Relaxed structures: Ga2Al3BN6

One point defect at a time was put into Ga2Al3BN6: B vacancy; Al-on-B antisite; Al vacancy. The perfect cell has 48 atoms. Its lattice was held, and the atoms relaxed.

Ga2Al3BN6 (R3), relaxed in HSE06:
{"group": "R3", "cell": {"a": 5.267, "c": 14.698}, "sites": [["Al", "9b", 0.0116, 0.3354, 0.8341], ["B", "3a", 0, 0, 0.9999], ["Ga", "3a", 0, 0, 0.3381], ["Ga", "3a", 0, 0, 0.6618], ["N", "3a", 0, 0, 0.2094], ["N", "3a", 0, 0, 0.5301], ["N", "3a", 0, 0, 0.8849], ["N", "9b", 0.0493, 0.3738, 0.7045]]}

Ga2Al3BN6 (R3), relaxed in r2SCAN+D4:
{"group": "R3", "cell": {"a": 5.258, "c": 14.689}, "sites": [["Al", "9b", 0.0112, 0.3353, 0.8341], ["B", "3a", 0, 0, 0.9999], ["Ga", "3a", 0, 0, 0.3379], ["Ga", "3a", 0, 0, 0.6618], ["N", "3a", 0, 0, 0.2093], ["N", "3a", 0, 0, 0.5303], ["N", "3a", 0, 0, 0.8844], ["N", "9b", 0.0487, 0.3732, 0.7047]]}

A neutral B vacancy in Ga2Al3BN6 (R3), 48-atom cell, spin-polarized, relaxed in HSE06:
{"group": "R3", "cell": {"a": 10.534, "c": 14.698}, "sites": [["Al", "9b", 0.0051, 0.8337, 0.1691], ["Al", "9b", 0.0055, 0.3371, 0.1661], ["Al", "9b", 0.1624, 0.667, 0.1659], ["Al", "9b", 0.1675, 0.1624, 0.8276], ["B", "9b", 0.0008, 0.5001, 0.0008], ["Ga", "3a", 0, 0, 0.3366], ["Ga", "3a", 0, 0, 0.6613], ["Ga", "9b", 0.0051, 0.5, 0.338], ["Ga", "9b", 0.1676, 0.337, 0.9973], ["N", "3a", 0, 0, 0.1417], ["N", "3a", 0, 0, 0.4691], ["N", "3a", 0, 0, 0.7908], ["N", "9b", 0.0012, 0.4991, 0.1138], ["N", "9b", 0.0241, 0.3361, 0.2952], ["N", "9b", 0.0257, 0.8374, 0.2977], ["N", "9b", 0.1625, 0.672, 0.6202], ["N", "9b", 0.1656, 0.6888, 0.2955], ["N", "9b", 0.1659, 0.3336, 0.8011], ["N", "9b", 0.1664, 0.8327, 0.1251]]}

A neutral B vacancy in Ga2Al3BN6 (R3), 48-atom cell, spin-polarized, relaxed in PBEsol:
{"group": "R3", "cell": {"a": 10.551, "c": 14.732}, "sites": [["Al", "9b", 0.0001, 0.8288, 0.499], ["Al", "9b", 0.0047, 0.833, 0.1692], ["Al", "9b", 0.0054, 0.3373, 0.1659], ["Al", "9b", 0.1676, 0.1623, 0.8284], ["B", "9b", 0.0005, 0.4997, 0.0012], ["Ga", "3a", 0, 0, 0.3365], ["Ga", "3a", 0, 0, 0.6615], ["Ga", "9b", 0.0042, 0.5001, 0.3377], ["Ga", "9b", 0.167, 0.3352, 0.9969], ["N", "3a", 0, 0, 0.1445], ["N", "3a", 0, 0, 0.4689], ["N", "3a", 0, 0, 0.7905], ["N", "9b", 0, 0.499, 0.4675], ["N", "9b", 0.0011, 0.499, 0.1131], ["N", "9b", 0.0244, 0.3362, 0.2952], ["N", "9b", 0.0263, 0.8374, 0.298], ["N", "9b", 0.1633, 0.6724, 0.6204], ["N", "9b", 0.166, 0.6896, 0.2953], ["N", "9b", 0.1664, 0.8326, 0.1248]]}

A neutral B vacancy in Ga2Al3BN6 (R3), 48-atom cell, spin-polarized, relaxed in r2SCAN:
{"group": "R3", "cell": {"a": 10.545, "c": 14.733}, "sites": [["Al", "9b", 0.0048, 0.8334, 0.1691], ["Al", "9b", 0.0052, 0.3369, 0.166], ["Al", "9b", 0.1625, 0.6669, 0.1657], ["Al", "9b", 0.1675, 0.1625, 0.828], ["B", "9b", 0.0008, 0.5, 0.0009], ["Ga", "3a", 0, 0, 0.3365], ["Ga", "3a", 0, 0, 0.6618], ["Ga", "9b", 0.0046, 0.5, 0.3378], ["Ga", "9b", 0.1673, 0.3362, 0.9975], ["N", "3a", 0, 0, 0.1432], ["N", "3a", 0, 0, 0.4688], ["N", "3a", 0, 0, 0.7911], ["N", "9b", 0.0011, 0.4991, 0.1141], ["N", "9b", 0.0237, 0.336, 0.2949], ["N", "9b", 0.0254, 0.8372, 0.2975], ["N", "9b", 0.1623, 0.6719, 0.6201], ["N", "9b", 0.1658, 0.6886, 0.2952], ["N", "9b", 0.1659, 0.3336, 0.8007], ["N", "9b", 0.1664, 0.8327, 0.1252]]}

A neutral B vacancy in Ga2Al3BN6 (R3), 48-atom cell, spin-polarized, relaxed in r2SCAN+D4:
{"group": "R3", "cell": {"a": 10.517, "c": 14.689}, "sites": [["Al", "9b", 0.0048, 0.8334, 0.1689], ["Al", "9b", 0.0053, 0.3371, 0.166], ["Al", "9b", 0.1624, 0.6669, 0.1657], ["Al", "9b", 0.1673, 0.1623, 0.8282], ["B", "9b", 0.0007, 0.5001, 0.0008], ["Ga", "3a", 0, 0, 0.3366], ["Ga", "3a", 0, 0, 0.6616], ["Ga", "9b", 0.0044, 0.4999, 0.3379], ["Ga", "9b", 0.167, 0.3359, 0.9973], ["N", "3a", 0, 0, 0.1425], ["N", "3a", 0, 0, 0.4689], ["N", "3a", 0, 0, 0.7908], ["N", "9b", 0.0011, 0.4992, 0.1142], ["N", "9b", 0.0238, 0.3361, 0.295], ["N", "9b", 0.0253, 0.8371, 0.2975], ["N", "9b", 0.1633, 0.672, 0.6204], ["N", "9b", 0.1656, 0.6884, 0.2952], ["N", "9b", 0.1658, 0.3334, 0.8009], ["N", "9b", 0.1664, 0.8327, 0.1251]]}

A neutral Al-on-B antisite in Ga2Al3BN6 (R3), 48-atom cell, relaxed in HSE06:
{"group": "R3", "cell": {"a": 10.534, "c": 14.698}, "sites": [["Al", "3a", 0, 0, 0.0002], ["Al", "9b", 0.0053, 0.3371, 0.1656], ["Al", "9b", 0.0061, 0.8362, 0.1693], ["Al", "9b", 0.163, 0.6679, 0.1663], ["Al", "9b", 0.1688, 0.6714, 0.4964], ["B", "9b", 0.0007, 0.4985, 0.0006], ["Ga", "3a", 0, 0, 0.3382], ["Ga", "3a", 0, 0, 0.6633], ["Ga", "9b", 0.0064, 0.5036, 0.3369], ["Ga", "9b", 0.1678, 0.8289, 0.9959], ["N", "3a", 0, 0, 0.1287], ["N", "3a", 0, 0, 0.4696], ["N", "3a", 0, 0, 0.7931], ["N", "9b", 0.0001, 0.5006, 0.7912], ["N", "9b", 0.0015, 0.4996, 0.1143], ["N", "9b", 0.0228, 0.3363, 0.2952], ["N", "9b", 0.0275, 0.8401, 0.297], ["N", "9b", 0.1669, 0.1621, 0.9566], ["N", "9b", 0.1672, 0.335, 0.8011], ["N", "9b", 0.1674, 0.6906, 0.2958]]}

A neutral Al-on-B antisite in Ga2Al3BN6 (R3), 48-atom cell, relaxed in PBEsol:
{"group": "R3", "cell": {"a": 10.551, "c": 14.732}, "sites": [["Al", "3a", 0, 0, 0.0003], ["Al", "9b", 0.0053, 0.3373, 0.1657], ["Al", "9b", 0.006, 0.8362, 0.1694], ["Al", "9b", 0.1628, 0.6676, 0.1664], ["Al", "9b", 0.1687, 0.6716, 0.4962], ["B", "9b", 0.0007, 0.4985, 0.001], ["Ga", "3a", 0, 0, 0.3384], ["Ga", "3a", 0, 0, 0.6633], ["Ga", "9b", 0.0065, 0.5035, 0.337], ["Ga", "9b", 0.168, 0.8288, 0.9959], ["N", "3a", 0, 0, 0.1286], ["N", "3a", 0, 0, 0.4696], ["N", "3a", 0, 0, 0.793], ["N", "9b", 0.0001, 0.5006, 0.791], ["N", "9b", 0.0016, 0.4996, 0.1137], ["N", "9b", 0.0232, 0.3363, 0.2953], ["N", "9b", 0.0279, 0.8403, 0.2971], ["N", "9b", 0.1672, 0.335, 0.801], ["N", "9b", 0.1673, 0.1624, 0.9565], ["N", "9b", 0.1674, 0.691, 0.2959]]}

A neutral Al-on-B antisite in Ga2Al3BN6 (R3), 48-atom cell, relaxed in r2SCAN:
{"group": "R3", "cell": {"a": 10.545, "c": 14.733}, "sites": [["Al", "3a", 0, 0, 0.0004], ["Al", "9b", 0.0051, 0.337, 0.1656], ["Al", "9b", 0.0059, 0.8361, 0.1693], ["Al", "9b", 0.1631, 0.6678, 0.1663], ["Al", "9b", 0.1687, 0.6713, 0.4965], ["B", "9b", 0.0007, 0.4986, 0.0006], ["Ga", "3a", 0, 0, 0.3382], ["Ga", "3a", 0, 0, 0.6637], ["Ga", "9b", 0.0063, 0.5036, 0.3368], ["Ga", "9b", 0.1678, 0.8289, 0.9963], ["N", "3a", 0, 0, 0.1286], ["N", "3a", 0, 0, 0.4693], ["N", "3a", 0, 0, 0.7932], ["N", "9b", 0.0001, 0.5006, 0.7913], ["N", "9b", 0.0015, 0.4996, 0.1147], ["N", "9b", 0.0225, 0.3362, 0.295], ["N", "9b", 0.0272, 0.84, 0.2968], ["N", "9b", 0.1668, 0.1621, 0.9566], ["N", "9b", 0.1672, 0.3349, 0.8009], ["N", "9b", 0.1674, 0.6903, 0.2956]]}

A neutral Al-on-B antisite in Ga2Al3BN6 (R3), 48-atom cell, relaxed in r2SCAN+D4:
{"group": "R3", "cell": {"a": 10.517, "c": 14.689}, "sites": [["Al", "3a", 0, 0, 0.0004], ["Al", "9b", 0.0051, 0.337, 0.1656], ["Al", "9b", 0.0059, 0.8361, 0.1692], ["Al", "9b", 0.1631, 0.6678, 0.1663], ["Al", "9b", 0.1687, 0.6713, 0.4965], ["B", "9b", 0.0007, 0.4986, 0.0006], ["Ga", "3a", 0, 0, 0.3382], ["Ga", "3a", 0, 0, 0.6635], ["Ga", "9b", 0.0063, 0.5036, 0.3369], ["Ga", "9b", 0.1678, 0.829, 0.9961], ["N", "3a", 0, 0, 0.1286], ["N", "3a", 0, 0, 0.4694], ["N", "3a", 0, 0, 0.7932], ["N", "9b", 0.0001, 0.5006, 0.7913], ["N", "9b", 0.0015, 0.4996, 0.1147], ["N", "9b", 0.0224, 0.3363, 0.295], ["N", "9b", 0.0271, 0.8401, 0.2968], ["N", "9b", 0.1668, 0.1621, 0.9566], ["N", "9b", 0.1672, 0.3349, 0.801], ["N", "9b", 0.1674, 0.6902, 0.2956]]}

A neutral Al vacancy in Ga2Al3BN6 (R3), 48-atom cell, spin-polarized, relaxed in HSE06:
47
Lattice="-5.2668 -3.0408 4.8992 5.2668 -3.0408 4.8992 0 6.0816 4.8992" pbc="T T T"
N -0.021 0.013 1.684
Al -0.834 -1.512 2.456
Al -0.901 1.501 2.487
N 1.842 0.237 4.332
N -0.708 -1.698 4.353
N -1.101 1.466 4.367
Ga -2.62 -1.529 4.824
Ga 2.617 -1.487 4.809
Ga 0.001 3.038 4.835
B -0.006 -3.045 4.908
B 5.256 -3.031 4.893
B -2.603 1.474 4.945
Ga 0.05 -0.002 5.059
N 2.71 1.671 6.446
N -0.012 -3.054 6.585
N -2.626 1.519 6.61
N 2.683 -1.604 6.683
N -2.638 -1.537 6.71
N -0.022 3.058 6.721
N -0.031 -0.001 6.942
Al -3.543 -2.99 7.328
Al -0.899 -1.557 7.314
Al -3.447 -0.019 7.317
Al 1.678 2.989 7.348
Al 1.692 -2.973 7.372
Al -0.869 1.564 7.351
N -0.734 -4.747 9.225
N -1.109 -1.577 9.205
N -3.364 -0.173 9.205
N 4.467 1.741 9.23
N -0.801 1.75 9.25
N -3.758 3.003 9.233
N 1.519 2.993 9.239
N 1.842 -2.827 9.262
N 1.922 -0.233 9.489
B -2.622 -1.507 9.743
Ga -0.017 -0.015 9.656
Ga -0.01 -3.049 9.864
Ga -2.644 1.521 9.858
Ga 2.646 1.546 9.874
N -0.015 -0.011 11.589
N 0.004 -3.045 11.797
N -2.657 1.506 11.798
N 2.619 1.542 11.815
Al -0.879 -1.49 12.236
Al 1.706 -0.035 12.229
Al -0.839 1.499 12.215

A neutral Al vacancy in Ga2Al3BN6 (R3), 48-atom cell, spin-polarized, relaxed in PBEsol:
47
Lattice="-5.2753 -3.0457 4.9106 5.2753 -3.0457 4.9106 0 6.0914 4.9106" pbc="T T T"
N -0.019 0.019 1.677
Al -0.831 -1.508 2.454
N 1.846 0.239 4.337
N -0.706 -1.709 4.358
N -1.106 1.471 4.373
Ga -2.623 -1.531 4.828
Ga 0.003 3.045 4.841
B 0.005 -3.053 4.924
B 5.263 -3.038 4.912
Ga 2.621 -1.49 4.859
B -2.612 1.482 4.949
Ga 0.049 -0.002 5.032
N 2.704 1.652 6.463
N -0.004 -3.065 6.592
N -2.62 1.515 6.625
N -2.635 -1.538 6.72
N 2.651 -1.54 6.721
N -0.012 3.069 6.732
N -0.08 -0.001 6.917
Al -3.551 -2.996 7.343
Al -0.902 -1.591 7.341
Al -3.453 -0.021 7.34
Al 4.369 1.541 7.35
Al 1.712 -2.951 7.38
Al 4.343 -1.533 7.385
Al -0.872 1.593 7.379
Al 1.699 2.981 7.363
N -1.108 -1.584 9.232
N -3.364 -0.177 9.233
N -0.732 -4.759 9.252
N 1.851 -2.83 9.285
N 4.475 1.748 9.253
N -0.792 1.75 9.275
N -3.764 3.006 9.257
N 1.521 2.997 9.265
N 1.925 -0.236 9.501
Ga -0.004 -0.022 9.696
B -2.626 -1.511 9.797
Ga -0.002 -3.059 9.891
Ga -2.645 1.521 9.885
Ga 2.645 1.533 9.891
N -0.014 -0.018 11.623
N 0.011 -3.051 11.825
N -2.656 1.51 11.823
N 2.626 1.547 11.843
Al 1.713 -0.036 12.257
Al -0.838 1.501 12.251

A neutral Al vacancy in Ga2Al3BN6 (R3), 48-atom cell, spin-polarized, relaxed in r2SCAN:
47
Lattice="-5.2723 -3.0439 4.9109 5.2723 -3.0439 4.9109 0 6.0879 4.9109" pbc="T T T"
N -0.019 0.017 1.695
Al -0.836 -1.511 2.455
N 1.845 0.234 4.336
N -0.712 -1.703 4.355
N -1.1 1.471 4.371
Ga -2.622 -1.53 4.839
Ga 0.002 3.041 4.849
B 5.261 -3.033 4.907
Ga 2.619 -1.487 4.854
B -2.608 1.478 4.947
Ga 0.05 -0.003 5.037
N 2.709 1.663 6.468
N -0.008 -3.062 6.607
N -2.623 1.517 6.637
N 2.662 -1.568 6.718
N -2.636 -1.537 6.729
N -0.015 3.064 6.738
N -0.069 -0.002 6.92
Al -3.545 -2.995 7.344
Al -0.901 -1.579 7.339
Al -3.453 -0.02 7.339
Al 1.707 -2.963 7.382
Al 4.35 -1.532 7.391
Al -0.87 1.582 7.374
Al 1.69 2.992 7.364
N -0.737 -4.751 9.249
N -1.103 -1.579 9.227
N -3.368 -0.172 9.227
N 4.471 1.739 9.25
N 1.848 -2.835 9.281
N -0.796 1.744 9.269
N -3.757 3.007 9.255
N 1.525 2.998 9.259
N 1.92 -0.233 9.501
Ga -0.013 -0.019 9.702
B -2.625 -1.51 9.782
B 0 3.037 9.828
Ga -0.004 -3.055 9.889
Ga -2.645 1.521 9.882
Ga 2.646 1.54 9.891
N -0.014 -0.015 11.628
N 0.008 -3.049 11.822
N -2.655 1.509 11.82
N 2.623 1.543 11.837
Al -0.889 -1.5 12.265
Al 1.711 -0.033 12.261
Al -0.84 1.499 12.251

A neutral Al vacancy in Ga2Al3BN6 (R3), 48-atom cell, spin-polarized, relaxed in r2SCAN+D4:
47
Lattice="-5.2585 -3.036 4.8964 5.2585 -3.036 4.8964 0 6.072 4.8964" pbc="T T T"
N -0.02 0.018 1.689
Al -0.833 -1.506 2.448
N -0.709 -1.696 4.343
N 1.839 0.233 4.322
N -1.096 1.465 4.359
Ga -2.615 -1.526 4.822
Ga 2.612 -1.483 4.837
Ga 0.002 3.033 4.832
B 5.246 -3.026 4.893
B -2.601 1.474 4.932
Ga 0.051 -0.003 5.027
N 2.698 1.653 6.452
N -0.008 -3.054 6.588
N -2.615 1.514 6.616
N 2.653 -1.559 6.699
N -2.627 -1.532 6.707
N -0.016 3.057 6.717
N -0.056 -0.001 6.907
Al -3.536 -2.987 7.321
Al -0.896 -1.573 7.317
Al -3.443 -0.02 7.317
Al 1.685 2.982 7.344
Al 1.701 -2.954 7.361
Al 4.339 -1.529 7.37
Al -0.867 1.577 7.352
N -0.736 -4.738 9.221
N -1.1 -1.575 9.201
N -3.359 -0.171 9.201
N -0.795 1.74 9.242
N 4.459 1.734 9.223
N -3.747 2.999 9.228
N 1.521 2.99 9.233
N 1.841 -2.827 9.254
N 1.916 -0.232 9.466
Ga -0.011 -0.019 9.668
B -2.619 -1.508 9.753
B 0 3.03 9.801
Ga -0.005 -3.047 9.86
Ga -2.638 1.517 9.853
Ga 2.639 1.535 9.861
N -0.015 -0.016 11.591
N 0.009 -3.041 11.788
N -2.65 1.504 11.787
N 2.615 1.54 11.802
Al -0.889 -1.497 12.229
Al 1.706 -0.034 12.224
Al -0.838 1.494 12.214
